Relaxed structures: MgGeO3

In MgGeO3, one Ge atom in 14 was replaced by P, Co or Au. All runs used one cell of 70 atoms, in which the atoms and the lattice relaxed.

MgGeO3 (R-3), relaxed in r2SCAN+rVV10:
{"group": "R-3", "cell": {"a": 4.934, "c": 13.703}, "sites": [["Ge", "6c", 0, 0, 0.3465], ["Mg", "6c", 0, 0, 0.1416], ["O", "18f", 0.0176, 0.642, 0.9225]]}

P substituting for Ge in MgGeO3 (R-3), 1 in 14, relaxed in r2SCAN:
{"group": "R3", "cell": {"a": 13.092, "c": 13.762}, "sites": [["Ge", "3a", 0, 0, 0.654], ["Ge", "9b", 0.0471, 0.2358, 0.3208], ["Ge", "9b", 0.0487, 0.239, 0.0135], ["Ge", "9b", 0.1424, 0.7145, 0.3471], ["Ge", "9b", 0.1427, 0.7145, 0.6527], ["Mg", "3a", 0, 0, 0.1378], ["Mg", "3a", 0, 0, 0.8587], ["Mg", "9b", 0.0453, 0.2395, 0.5281], ["Mg", "9b", 0.0471, 0.2377, 0.8083], ["Mg", "9b", 0.1419, 0.7132, 0.8574], ["Mg", "9b", 0.1446, 0.7132, 0.1414], ["O", "9b", 0.014, 0.6784, 0.7437], ["O", "9b", 0.0165, 0.3346, 0.9227], ["O", "9b", 0.0342, 0.9059, 0.7446], ["O", "9b", 0.0347, 0.5588, 0.923], ["O", "9b", 0.0462, 0.89, 0.0776], ["O", "9b", 0.0508, 0.5865, 0.2553], ["O", "9b", 0.0518, 0.924, 0.4036], ["O", "9b", 0.0596, 0.5695, 0.5893], ["O", "9b", 0.1201, 0.0352, 0.2595], ["O", "9b", 0.1319, 0.3855, 0.0777], ["O", "9b", 0.1398, 0.3603, 0.4128], ["O", "9b", 0.1453, 0.0618, 0.59], ["O", "9b", 0.1566, 0.0456, 0.9224], ["O", "9b", 0.157, 0.3941, 0.7447], ["P", "3a", 0, 0, 0.3406]]}

P substituting for Ge in MgGeO3 (R-3), 1 in 14, relaxed in PBEsol:
{"group": "R3", "cell": {"a": 13.14, "c": 13.789}, "sites": [["Ge", "3a", 0, 0, 0.346], ["Ge", "9b", 0.0479, 0.8091, 0.3195], ["Ge", "9b", 0.0479, 0.8094, 0.014], ["Ge", "9b", 0.1429, 0.4275, 0.6531], ["Ge", "9b", 0.1448, 0.431, 0.3458], ["Mg", "3a", 0, 0, 0.1408], ["Mg", "3a", 0, 0, 0.863], ["Mg", "9b", 0.0463, 0.8113, 0.5258], ["Mg", "9b", 0.0465, 0.8086, 0.8088], ["Mg", "9b", 0.139, 0.4271, 0.138], ["Mg", "9b", 0.1427, 0.429, 0.8589], ["O", "9b", 0.0012, 0.3502, 0.4109], ["O", "9b", 0.0025, 0.6548, 0.5893], ["O", "9b", 0.0267, 0.473, 0.9201], ["O", "9b", 0.0352, 0.1196, 0.7408], ["O", "9b", 0.0454, 0.1568, 0.078], ["O", "9b", 0.0524, 0.4651, 0.2552], ["O", "9b", 0.0609, 0.4907, 0.5884], ["O", "9b", 0.0621, 0.1454, 0.4103], ["O", "9b", 0.1277, 0.0757, 0.5963], ["O", "9b", 0.1279, 0.094, 0.255], ["O", "9b", 0.1309, 0.7465, 0.0783], ["O", "9b", 0.1424, 0.7748, 0.4106], ["O", "9b", 0.1564, 0.1104, 0.9221], ["O", "9b", 0.157, 0.764, 0.7444], ["P", "3a", 0, 0, 0.6598]]}

P substituting for Ge in MgGeO3 (R-3), 1 in 14, relaxed in r2SCAN+rVV10:
{"group": "R3", "cell": {"a": 13.068, "c": 13.714}, "sites": [["Ge", "3a", 0, 0, 0.6538], ["Ge", "9b", 0.0471, 0.2359, 0.3205], ["Ge", "9b", 0.0486, 0.239, 0.0137], ["Ge", "9b", 0.1424, 0.7145, 0.3473], ["Ge", "9b", 0.1427, 0.7145, 0.6525], ["Mg", "3a", 0, 0, 0.138], ["Mg", "3a", 0, 0, 0.8586], ["Mg", "9b", 0.0454, 0.2393, 0.5277], ["Mg", "9b", 0.047, 0.2377, 0.8083], ["Mg", "9b", 0.1421, 0.7133, 0.8574], ["Mg", "9b", 0.1445, 0.7132, 0.1415], ["O", "9b", 0.014, 0.6783, 0.7439], ["O", "9b", 0.0162, 0.3343, 0.9225], ["O", "9b", 0.0343, 0.906, 0.7448], ["O", "9b", 0.0347, 0.5589, 0.9228], ["O", "9b", 0.0461, 0.89, 0.0778], ["O", "9b", 0.0509, 0.5865, 0.2551], ["O", "9b", 0.052, 0.9239, 0.4041], ["O", "9b", 0.0595, 0.5694, 0.5891], ["O", "9b", 0.1202, 0.0354, 0.2595], ["O", "9b", 0.1319, 0.3855, 0.0778], ["O", "9b", 0.1398, 0.3605, 0.4129], ["O", "9b", 0.1454, 0.0618, 0.5898], ["O", "9b", 0.1565, 0.0456, 0.9222], ["O", "9b", 0.157, 0.394, 0.7449], ["P", "3a", 0, 0, 0.3411]]}

P substituting for Ge in MgGeO3 (R-3), 1 in 14, relaxed in HSE06:
{"group": "R3", "cell": {"a": 13.072, "c": 13.776}, "sites": [["Ge", "3a", 0, 0, 0.3457], ["Ge", "9b", 0.0479, 0.8094, 0.0135], ["Ge", "9b", 0.048, 0.8091, 0.3199], ["Ge", "9b", 0.1429, 0.4274, 0.6535], ["Ge", "9b", 0.145, 0.4314, 0.3452], ["Mg", "3a", 0, 0, 0.1409], ["Mg", "3a", 0, 0, 0.8629], ["Mg", "9b", 0.0463, 0.8114, 0.5257], ["Mg", "9b", 0.0463, 0.8084, 0.8089], ["Mg", "9b", 0.1385, 0.4266, 0.1376], ["Mg", "9b", 0.1429, 0.429, 0.8588], ["O", "9b", 0.0018, 0.3507, 0.4101], ["O", "9b", 0.0022, 0.6547, 0.5899], ["O", "9b", 0.0267, 0.4732, 0.9208], ["O", "9b", 0.0348, 0.1196, 0.7403], ["O", "9b", 0.0457, 0.157, 0.0772], ["O", "9b", 0.0522, 0.4651, 0.2558], ["O", "9b", 0.061, 0.4903, 0.5891], ["O", "9b", 0.0618, 0.1452, 0.4097], ["O", "9b", 0.1274, 0.0758, 0.5974], ["O", "9b", 0.1282, 0.0944, 0.2558], ["O", "9b", 0.1307, 0.7467, 0.0776], ["O", "9b", 0.1429, 0.7749, 0.4098], ["O", "9b", 0.1565, 0.1102, 0.9228], ["O", "9b", 0.1567, 0.7636, 0.7436], ["P", "3a", 0, 0, 0.6605]]}

Co substituting for Ge in MgGeO3 (R-3), 1 in 14, spin-polarized, relaxed in r2SCAN:
{"group": "R3", "cell": {"a": 13.096, "c": 13.74}, "sites": [["Co", "3a", 0, 0, 0.6464], ["Ge", "3a", 0, 0, 0.3471], ["Ge", "9b", 0.0475, 0.8096, 0.0128], ["Ge", "9b", 0.0477, 0.8096, 0.3203], ["Ge", "9b", 0.1416, 0.4279, 0.3476], ["Ge", "9b", 0.1435, 0.4294, 0.6535], ["Mg", "3a", 0, 0, 0.1415], ["Mg", "3a", 0, 0, 0.8541], ["Mg", "9b", 0.048, 0.8104, 0.8078], ["Mg", "9b", 0.0485, 0.809, 0.5245], ["Mg", "9b", 0.1421, 0.4269, 0.1413], ["Mg", "9b", 0.1435, 0.4287, 0.8587], ["O", "9b", 0.0012, 0.6532, 0.5891], ["O", "9b", 0.0153, 0.3361, 0.7442], ["O", "9b", 0.0321, 0.1301, 0.7463], ["O", "9b", 0.0342, 0.4746, 0.9235], ["O", "9b", 0.0463, 0.1559, 0.0774], ["O", "9b", 0.0489, 0.4628, 0.2561], ["O", "9b", 0.0606, 0.4908, 0.5896], ["O", "9b", 0.0621, 0.1442, 0.4117], ["O", "9b", 0.1279, 0.0937, 0.2566], ["O", "9b", 0.1293, 0.7471, 0.0773], ["O", "9b", 0.141, 0.7748, 0.4103], ["O", "9b", 0.1479, 0.0832, 0.5885], ["O", "9b", 0.1558, 0.11, 0.9225], ["O", "9b", 0.1576, 0.7633, 0.744]]}

Co substituting for Ge in MgGeO3 (R-3), 1 in 14, spin-polarized, relaxed in PBEsol (doubtful):
{"group": "R3", "cell": {"a": 13.115, "c": 13.761}, "sites": [["Co", "3a", 0, 0, 0.66], ["Ge", "3a", 0, 0, 0.3463], ["Ge", "9b", 0.0478, 0.8096, 0.013], ["Ge", "9b", 0.0478, 0.8095, 0.3203], ["Ge", "9b", 0.1429, 0.4282, 0.6533], ["Ge", "9b", 0.1443, 0.4302, 0.3455], ["Mg", "3a", 0, 0, 0.1408], ["Mg", "3a", 0, 0, 0.8579], ["Mg", "9b", 0.0464, 0.808, 0.8079], ["Mg", "9b", 0.0467, 0.8111, 0.5265], ["Mg", "9b", 0.1418, 0.4285, 0.1404], ["Mg", "9b", 0.1428, 0.4285, 0.8587], ["O", "9b", 0.0017, 0.6538, 0.5891], ["O", "9b", 0.0151, 0.3339, 0.7438], ["O", "9b", 0.0317, 0.4745, 0.9215], ["O", "9b", 0.035, 0.1273, 0.7444], ["O", "9b", 0.0458, 0.1564, 0.0776], ["O", "9b", 0.0491, 0.463, 0.2549], ["O", "9b", 0.0611, 0.4913, 0.5885], ["O", "9b", 0.0625, 0.1445, 0.4108], ["O", "9b", 0.1279, 0.0938, 0.2554], ["O", "9b", 0.1301, 0.7472, 0.0776], ["O", "9b", 0.1413, 0.7757, 0.4111], ["O", "9b", 0.1421, 0.0797, 0.5912], ["O", "9b", 0.1561, 0.1102, 0.9222], ["O", "9b", 0.1576, 0.7633, 0.7444]]}

Co substituting for Ge in MgGeO3 (R-3), 1 in 14, spin-polarized, relaxed in r2SCAN+rVV10:
{"group": "R3", "cell": {"a": 13.072, "c": 13.694}, "sites": [["Co", "3a", 0, 0, 0.6463], ["Ge", "3a", 0, 0, 0.3473], ["Ge", "9b", 0.0475, 0.8096, 0.013], ["Ge", "9b", 0.0477, 0.8096, 0.3201], ["Ge", "9b", 0.1416, 0.428, 0.3478], ["Ge", "9b", 0.1434, 0.4293, 0.6533], ["Mg", "3a", 0, 0, 0.1416], ["Mg", "3a", 0, 0, 0.8541], ["Mg", "9b", 0.048, 0.8104, 0.8079], ["Mg", "9b", 0.0485, 0.809, 0.5244], ["Mg", "9b", 0.1421, 0.4269, 0.1414], ["Mg", "9b", 0.1436, 0.4287, 0.8586], ["O", "9b", 0.0013, 0.6534, 0.5889], ["O", "9b", 0.0153, 0.3361, 0.7444], ["O", "9b", 0.0323, 0.13, 0.7464], ["O", "9b", 0.0342, 0.4745, 0.9233], ["O", "9b", 0.0462, 0.1558, 0.0776], ["O", "9b", 0.049, 0.4629, 0.2559], ["O", "9b", 0.0605, 0.4908, 0.5895], ["O", "9b", 0.062, 0.1443, 0.4119], ["O", "9b", 0.1279, 0.0937, 0.2564], ["O", "9b", 0.1294, 0.7472, 0.0774], ["O", "9b", 0.1409, 0.7746, 0.4105], ["O", "9b", 0.1479, 0.0833, 0.5883], ["O", "9b", 0.1557, 0.1099, 0.9223], ["O", "9b", 0.1576, 0.7634, 0.7441]]}

Au substituting for Ge in MgGeO3 (R-3), 1 in 14, spin-polarized, relaxed in r2SCAN:
70
Lattice="2.4851 -7.183 4.5653 7.4533 -1.4626 -4.6051 4.9437 5.7555 4.594" pbc="T T T"
Mg 7.454 -1.455 -2.651
Mg 7.457 -4.319 -1.981
Mg 4.958 -0.041 -1.963
Mg 9.93 -0.009 -1.965
O 8.425 -5.855 -1.076
O 8.291 -2.709 -1.076
O 5.95 -1.557 -1.071
O 3.13 -0.08 -1.077
O 8.121 -0.105 -1.062
O 10.77 1.622 -1.097
Ge 4.965 -2.86 -0.184
Ge 9.925 -2.902 -0.203
Ge 7.455 1.4 -0.184
Ge 9.934 -5.771 0.141
Ge 7.452 -1.454 0.179
Ge 2.478 -1.424 0.161
Ge 9.917 2.868 0.161
O 8.964 -7.106 1.021
O 6.631 -5.942 1.039
O 9.289 -4.27 1.02
O 11.411 -2.778 1.046
O 4.11 -1.618 1.047
O 11.698 0.105 1.034
O 11.554 2.696 1.036
O 4.321 -4.226 1.05
O 6.468 -2.766 1.066
O 9.075 -1.652 1.064
O 1.816 0.079 1.051
O 6.806 0.05 1.08
O 3.979 1.529 1.06
O 8.951 1.546 1.05
O 6.597 2.652 1.069
Mg 2.49 -4.257 1.941
Mg 7.476 -4.335 1.898
Mg 4.955 -0.004 1.935
Mg 9.903 -0.006 1.91
Mg 7.436 4.281 1.939
Mg 4.973 -2.895 2.631
Mg 9.964 -2.892 2.613
Mg 7.412 1.474 2.627
O 8.205 -3.206 3.436
O 8.299 -5.681 3.524
O 3.327 -5.551 3.498
O 5.941 -4.452 3.491
O 10.909 -4.453 3.488
O 13.045 -2.963 3.492
O 3.143 -2.94 3.503
O 5.677 -1.222 3.503
O 10.773 -1.236 3.497
O 3.422 -0.086 3.534
O 8.489 0.03 3.485
O 5.6 1.38 3.535
O 10.605 1.397 3.524
O 8.276 3.076 3.516
O 5.919 4.219 3.505
Ge 4.958 -5.752 4.381
Au 7.463 -1.415 4.4
Ge 12.407 -1.446 4.377
Ge 4.941 2.901 4.399
Ge 7.468 -4.383 4.703
Ge 9.979 0.058 4.737
Ge 4.907 0.048 4.788
O 4.115 -4.499 5.627
O 6.764 -2.87 5.628
O 11.737 -2.804 5.615
O 6.441 3.016 5.642
O 9.034 -1.296 5.653
O 6.439 -0.057 5.807
Mg 4.932 -2.874 6.508
Mg 7.407 -1.398 7.232

Au substituting for Ge in MgGeO3 (R-3), 1 in 14, spin-polarized, relaxed in PBEsol:
70
Lattice="2.4937 -7.2096 4.5729 7.4808 -1.4676 -4.6129 4.9619 5.7767 4.6009" pbc="T T T"
Mg 7.482 -1.46 -2.662
Mg 7.483 -4.335 -1.979
Mg 4.975 -0.042 -1.961
Mg 9.967 -0.009 -1.963
O 8.459 -5.876 -1.082
O 8.32 -2.715 -1.083
O 5.976 -1.564 -1.078
O 3.139 -0.082 -1.085
O 8.149 -0.108 -1.069
O 10.808 1.632 -1.105
Ge 4.983 -2.871 -0.185
Ge 9.962 -2.912 -0.205
Ge 7.481 1.406 -0.185
Ge 9.97 -5.792 0.143
Ge 7.479 -1.459 0.18
Ge 2.487 -1.429 0.163
Ge 9.953 2.878 0.162
O 8.992 -7.131 1.027
O 6.656 -5.967 1.045
O 9.326 -4.282 1.028
O 11.743 0.109 1.038
O 11.598 2.702 1.042
O 4.339 -4.238 1.057
O 6.488 -2.777 1.072
O 11.449 -2.787 1.053
O 9.11 -1.662 1.069
O 4.127 -1.627 1.054
O 1.825 0.083 1.058
O 6.833 0.054 1.085
O 3.989 1.537 1.067
O 8.98 1.552 1.058
O 6.623 2.658 1.076
Mg 7.503 -4.351 1.896
Mg 2.5 -4.272 1.937
Mg 4.975 -0.003 1.933
Mg 9.939 -0.007 1.907
Mg 4.993 -2.903 2.644
Mg 9.999 -2.902 2.625
Mg 7.44 1.478 2.639
O 8.23 -3.215 3.44
O 8.326 -5.697 3.524
O 3.336 -5.568 3.498
O 5.966 -4.47 3.49
O 10.952 -4.47 3.489
O 3.153 -2.954 3.505
O 13.089 -2.977 3.491
O 5.705 -1.223 3.509
O 10.811 -1.237 3.496
O 3.441 -0.089 3.533
O 8.519 0.024 3.49
O 5.619 1.382 3.535
O 10.638 1.398 3.522
O 8.305 3.091 3.517
O 5.944 4.235 3.504
Ge 4.976 -5.773 4.386
Ge 12.452 -1.451 4.381
Au 7.491 -1.419 4.409
Ge 4.959 2.911 4.403
Ge 7.493 -4.396 4.713
Ge 10.014 0.056 4.746
Ge 4.929 0.047 4.797
O 4.132 -4.52 5.641
O 6.79 -2.872 5.638
O 11.782 -2.811 5.628
O 9.061 -1.302 5.664
O 6.461 3.028 5.655
O 6.464 -0.062 5.824
Mg 4.95 -2.884 6.51
Mg 9.956 -2.913 6.507
Mg 7.434 -1.404 7.246

Au substituting for Ge in MgGeO3 (R-3), 1 in 14, spin-polarized, relaxed in r2SCAN+rVV10:
70
Lattice="2.4806 -7.17 4.5501 7.4393 -1.4597 -4.5891 4.9346 5.7445 4.5779" pbc="T T T"
Mg 7.44 -1.452 -2.64
Mg 7.443 -4.31 -1.976
Mg 4.948 -0.042 -1.958
Mg 9.911 -0.009 -1.96
O 8.409 -5.842 -1.073
O 8.274 -2.704 -1.074
O 5.939 -1.553 -1.069
O 3.126 -0.08 -1.076
O 8.107 -0.105 -1.06
O 10.749 1.618 -1.095
Ge 4.956 -2.855 -0.186
Ge 9.907 -2.896 -0.204
Ge 7.44 1.398 -0.186
Ge 9.916 -5.76 0.144
Ge 7.438 -1.451 0.182
Ge 2.474 -1.421 0.163
Ge 9.899 2.862 0.163
O 8.947 -7.094 1.02
O 6.62 -5.931 1.038
O 9.271 -4.261 1.02
O 4.311 -4.217 1.049
O 11.39 -2.774 1.045
O 4.104 -1.614 1.046
O 11.675 0.106 1.032
O 8.935 1.542 1.049
O 11.534 2.692 1.035
O 6.457 -2.763 1.066
O 9.059 -1.648 1.064
O 1.811 0.08 1.05
O 6.792 0.051 1.079
O 3.971 1.526 1.059
O 6.586 2.648 1.068
Mg 7.462 -4.329 1.894
Mg 2.486 -4.25 1.935
Mg 4.945 -0.003 1.93
Mg 9.886 -0.006 1.905
Mg 7.422 4.273 1.933
Mg 4.964 -2.889 2.621
Mg 9.945 -2.887 2.603
Mg 7.398 1.471 2.617
O 8.193 -3.201 3.424
O 8.282 -5.673 3.51
O 3.319 -5.542 3.483
O 5.93 -4.443 3.475
O 10.888 -4.444 3.474
O 13.022 -2.959 3.477
O 3.138 -2.936 3.489
O 5.664 -1.221 3.489
O 10.752 -1.235 3.482
O 3.415 -0.084 3.519
O 8.474 0.033 3.471
O 5.591 1.376 3.52
O 10.587 1.393 3.509
O 8.26 3.069 3.501
O 5.908 4.213 3.49
Ge 4.949 -5.742 4.363
Au 7.449 -1.412 4.382
Ge 12.384 -1.444 4.359
Ge 4.932 2.895 4.38
Ge 7.453 -4.374 4.69
Ge 9.96 0.057 4.724
Ge 4.899 0.047 4.773
O 4.109 -4.49 5.61
O 6.75 -2.864 5.612
O 11.714 -2.799 5.598
O 9.018 -1.295 5.637
O 6.43 3.009 5.625
O 6.426 -0.057 5.793
Mg 4.923 -2.869 6.487
Mg 7.394 -1.397 7.202

Au substituting for Ge in MgGeO3 (R-3), 1 in 14, spin-polarized, relaxed in HSE06:
70
Lattice="2.4806 -7.171 4.5658 7.4416 -1.4606 -4.6072 4.9354 5.7467 4.5953" pbc="T T T"
Mg 7.442 -1.453 -2.657
Mg 7.443 -4.313 -1.977
Mg 4.95 -0.04 -1.957
Mg 9.915 -0.009 -1.96
O 8.412 -5.848 -1.073
O 8.279 -2.703 -1.074
O 5.94 -1.557 -1.068
O 3.123 -0.079 -1.072
O 8.106 -0.104 -1.059
O 10.753 1.622 -1.093
Ge 4.957 -2.856 -0.181
Ge 9.909 -2.897 -0.201
Ge 7.442 1.398 -0.181
Ge 9.919 -5.761 0.136
Ge 7.44 -1.452 0.172
Ge 2.474 -1.422 0.158
Ge 9.9 2.863 0.157
O 8.949 -7.091 1.016
O 6.618 -5.932 1.034
O 9.277 -4.263 1.014
O 4.315 -4.221 1.044
O 11.393 -2.772 1.04
O 4.102 -1.618 1.043
O 1.815 0.078 1.048
O 11.681 0.103 1.029
O 8.935 1.546 1.046
O 11.533 2.69 1.032
O 6.456 -2.76 1.059
O 9.059 -1.652 1.057
O 6.797 0.05 1.073
O 3.973 1.53 1.057
O 6.585 2.647 1.065
Mg 7.465 -4.325 1.894
Mg 2.486 -4.249 1.937
Mg 4.948 -0.006 1.931
Mg 9.884 -0.007 1.905
Mg 7.423 4.275 1.936
Mg 4.966 -2.889 2.637
Mg 9.947 -2.887 2.617
Mg 7.399 1.471 2.632
O 8.185 -3.191 3.437
O 8.286 -5.669 3.527
O 3.323 -5.54 3.504
O 5.931 -4.447 3.496
O 10.891 -4.447 3.492
O 13.02 -2.955 3.497
O 3.136 -2.935 3.508
O 5.684 -1.22 3.509
O 10.757 -1.231 3.501
O 3.419 -0.089 3.538
O 8.466 0.018 3.491
O 5.588 1.379 3.54
O 10.583 1.395 3.528
O 8.263 3.073 3.521
O 5.908 4.211 3.511
Ge 4.951 -5.743 4.387
Au 7.451 -1.411 4.411
Ge 12.385 -1.442 4.383
Ge 4.931 2.896 4.405
Ge 7.455 -4.374 4.698
Ge 9.962 0.057 4.732
Ge 4.9 0.048 4.783
O 4.107 -4.493 5.624
O 6.756 -2.857 5.617
O 11.719 -2.799 5.612
O 9.014 -1.296 5.641
O 6.429 3.014 5.639
O 6.432 -0.06 5.8
Mg 4.926 -2.87 6.504
Mg 7.393 -1.393 7.247
